Co2NiAs3 (P63/mcm)

The starting structure is that of NiP (Cmc21), with the Ni on one of its sites replaced by Co, and P replaced by As.

Method
VASP relaxed the atoms and the lattice in PBE, with PBE PAW potentials (Co, Ni_pv, As), a 520 eV cutoff, Gaussian smearing of 0.1 eV and 5×5×5 k-points along the computed cell's own vectors. The spins are collinear and spin–orbit coupling is left out, so no moment has an orbital part. An atom's moment is the part within a sphere round it, so the atoms' moments needn't add up to the cell's.

Computing times, on virtual CPUs of a shared server
Method | k-points | Work | Runs | Total CPU time
PBE (VASP) | 5×5×5 | 1 cell of 12 atoms, relaxed | 7 | 2.8 h
A total includes any relaxation, mostly from another method's geometry, and further runs for band edges, spin states, other properties or references, whose cells and meshes can differ.

The PBE formation energy is against the pure elements, each relaxed by the same method, and has no fitted corrections. In a test on known compounds, such values lay typically 0.05 eV per atom from measured enthalpies, and over 0.18 in one case of ten. It doesn't show whether the crystal is stable against other compounds.

Structure
The crystal is hexagonal, P63/mcm (No. 193), with a = 6.220 Å, c = 5.013 Å. These and the sites are of the conventional cell, and the computed one has 12 atoms.

Element | Site | Position | Spin moment in PBE (μB)
Co | 4d | 1/3, 2/3, 0 | 0.00
Ni | 2b | 0, 0, 0 | 0.00
As | 6g | 0, 0.6596, 1/4 | 0.00

Results
Property | Method and value
Net spin moment of the 12-atom cell | PBE gives 0.00 μB
Formation energy | PBE gives −0.270 eV/atom
Volume | PBE gives 14.00 Å³ per atom

In PBE the state given has no atom with a moment of 0.1 μB or more, and no gap or one of under 0.1 eV. Its spins started with sizes of 2.5 μB on Co and 1.5 μB on Ni. The crystal was first relaxed from a start with parallel spins, and two other patterns of signs were then tried at that geometry. Both ended with much the same moments as the first. An order that wasn't tried may lie lower. The relaxation kept the symmetry of the atoms and their starting spins. Any distortions of under 0.02 Å were then averaged out. The crystal started in the space group Cmc21 and ended in P63/mcm.